Cubic Hf3Sn from first principles

This crystal was built from Ti3Sn (Fm-3m) by replacing Ti by Hf.

PBEsol: plane-wave DFT (our DFT code), gave the structure
PET-OMat-S: machine-learned potential, relaxed for itself
r2SCAN: meta-GGA DFT (our DFT code), relaxed for itself
PW91: plane-wave DFT (VASP), relaxed for itself

Computing times, on virtual CPUs of a shared Intel Xeon (Granite Rapids) server
Method | k-points | One run
PBEsol (our DFT code) | 10×10×10 | 33 s on 1 CPU
PW91 (VASP) | 10×10×10 | not given
r2SCAN (our DFT code) | 10×10×10 | 18 s on 1 CPU
PET-OMat-S | n/a | under 1 s on 1 CPU
One run is the wall time to compute the 4-atom cell from scratch, at fixed geometry with those k-points, plus any analysis of its bands, orbitals and charges, which differs between methods.

A machine-learned potential finds that this structure, once disturbed, distorts and gains at least 210 meV per atom. The Fermi velocity is from interpolated bands, which at times puts it 10 to 20% too low. The density of states is a broadened average over interpolated bands, and can be 20% or more from the value at the Fermi level itself.

Property | PBEsol | PET-OMat-S | r2SCAN | PW91
Formation energy (eV/atom) | −0.083 | −0.024 | −0.026 | −0.013
Volume per atom (Å³) | 20.77 | 21.63 | 21.33 | 21.66
Density of states at E_F (states/eV per atom) | 1.56 | n/a | 1.48 | 1.62
Highest phonon at Γ (cm⁻¹) | 161 | 148 | 159 | 152
Mean Fermi velocity (10⁵ m/s) | 2.1 | n/a | 2.3 | 2.1

It has no band gap in PBEsol, and the states at the Fermi level are mainly Hf d.

At 0 K, PBEsol finds it unstable against strain.

The crystal is cubic (Fm-3m). Its primitive cell in POSCAR format:
Hf3Sn
1.0
0 3.4631 3.4631
3.4631 0 3.4631
3.4631 3.4631 0
Hf Sn
3 1
Direct
0.75 0.75 0.75
0.25 0.25 0.25
0 0 0
0.5 0.5 0.5